Relaxed structures: TiV5

In TiV5, a fraction x of the Ti atoms was replaced by Zr. Every composition used one cell of 12 atoms with 2 of these sites, and the atoms and the lattice relaxed.

TiV5 (P2/m), relaxed in r2SCAN (our DFT code):
{"group": "P2/m", "cell": {"a": 4.363, "b": 3.023, "c": 6.681, "beta": 109.02}, "sites": [["Ti", "1a", 0, 0, 0], ["V", "1e", 0.5, 0.5, 0], ["V", "2m", 0.3349, 0, 0.6697], ["V", "2n", 0.1784, 0.5, 0.3568]]}

TiV5 (P2/m), relaxed in BEEF-vdW (VASP):
{"group": "P2/m", "cell": {"a": 4.362, "b": 3.03, "c": 6.743, "beta": 108.83}, "sites": [["Ti", "1a", 0, 0, 0], ["V", "1e", 0.5, 0.5, 0], ["V", "2m", 0.3345, 0, 0.6692], ["V", "2n", 0.1769, 0.5, 0.3539]]}

TiV5 (P2/m), relaxed in r2SCAN+SOC (our DFT code):
{"group": "P2/m", "cell": {"a": 4.364, "b": 3.028, "c": 6.67, "beta": 109.06}, "sites": [["Ti", "1a", 0, 0, 0], ["V", "1e", 0.5, 0.5, 0], ["V", "2m", 0.3348, 0, 0.6694], ["V", "2n", 0.1786, 0.5, 0.3572]]}

TiV5 (P2/m), relaxed in WC (SIESTA):
{"group": "P2/m", "cell": {"a": 4.314, "b": 3.001, "c": 6.669, "beta": 108.83}, "sites": [["Ti", "1a", 0, 0, 0], ["V", "1e", 0.5, 0.5, 0], ["V", "2m", 0.3339, 0, 0.6679], ["V", "2n", 0.1765, 0.5, 0.353]]}

ZrTiV10 (C2/m), relaxed in PBEsol (our DFT code):
{"group": "C2/m", "cell": {"a": 8.728, "b": 6.038, "c": 6.717, "beta": 108.9}, "sites": [["Ti", "2b", 0, 0.5, 0], ["V", "4e", 0.25, 0.25, 0], ["V", "4i", 0.1636, 0.5, 0.6643], ["V", "4i", 0.1688, 0, 0.6638], ["V", "8j", 0.0896, 0.2563, 0.3596], ["Zr", "2a", 0, 0, 0]]}

ZrTiV10 (C2/m), relaxed in BEEF-vdW (VASP):
{"group": "C2/m", "cell": {"a": 8.855, "b": 6.13, "c": 6.803, "beta": 108.96}, "sites": [["Ti", "2b", 0, 0.5, 0], ["V", "4e", 0.25, 0.25, 0], ["V", "4i", 0.1641, 0.5, 0.6662], ["V", "4i", 0.169, 0, 0.6654], ["V", "8j", 0.0898, 0.2569, 0.3602], ["Zr", "2a", 0, 0, 0]]}

ZrTiV10 (C2/m), relaxed in r2SCAN+SOC (our DFT code):
{"group": "C2/m", "cell": {"a": 8.867, "b": 6.118, "c": 6.73, "beta": 109.35}, "sites": [["Ti", "2b", 0, 0.5, 0], ["V", "4e", 0.25, 0.25, 0], ["V", "4i", 0.1639, 0.5, 0.6656], ["V", "4i", 0.1692, 0, 0.6658], ["V", "8j", 0.0903, 0.2576, 0.3626], ["Zr", "2a", 0, 0, 0]]}

ZrTiV10 (C2/m), relaxed in HSE06 (our DFT code):
{"group": "C2/m", "cell": {"a": 9.037, "b": 6.073, "c": 6.637, "beta": 110.25}, "sites": [["Ti", "2b", 0, 0.5, 0], ["V", "4e", 0.25, 0.25, 0], ["V", "4i", 0.1631, 0.5, 0.6661], ["V", "4i", 0.1715, 0, 0.6709], ["V", "8j", 0.0923, 0.2629, 0.3691], ["Zr", "2a", 0, 0, 0]]}

ZrTiV10 (C2/m), relaxed in WC (SIESTA):
{"group": "C2/m", "cell": {"a": 8.737, "b": 6.064, "c": 6.739, "beta": 108.87}, "sites": [["Ti", "2b", 0, 0.5, 0], ["V", "4e", 0.25, 0.25, 0], ["V", "4i", 0.1637, 0.5, 0.6647], ["V", "4i", 0.1685, 0, 0.6637], ["V", "8j", 0.0896, 0.2559, 0.3589], ["Zr", "2a", 0, 0, 0]]}

ZrV5 (P2/m), relaxed in r2SCAN (our DFT code):
{"group": "P2/m", "cell": {"a": 4.457, "b": 3.077, "c": 6.865, "beta": 108.94}, "sites": [["V", "1e", 0.5, 0.5, 0], ["V", "2m", 0.331, 0, 0.6616], ["V", "2n", 0.1841, 0.5, 0.3688], ["Zr", "1a", 0, 0, 0]]}

ZrV5 (P2/m), relaxed in PBEsol (our DFT code):
{"group": "P2/m", "cell": {"a": 4.365, "b": 3.041, "c": 6.863, "beta": 108.49}, "sites": [["V", "1e", 0.5, 0.5, 0], ["V", "2m", 0.33, 0, 0.6596], ["V", "2n", 0.1827, 0.5, 0.3654], ["Zr", "1a", 0, 0, 0]]}

ZrV5 (P2/m), relaxed in BEEF-vdW (VASP):
{"group": "P2/m", "cell": {"a": 4.445, "b": 3.098, "c": 6.922, "beta": 108.69}, "sites": [["V", "1e", 0.5, 0.5, 0], ["V", "2m", 0.3313, 0, 0.6622], ["V", "2n", 0.1833, 0.5, 0.3667], ["Zr", "1a", 0, 0, 0]]}
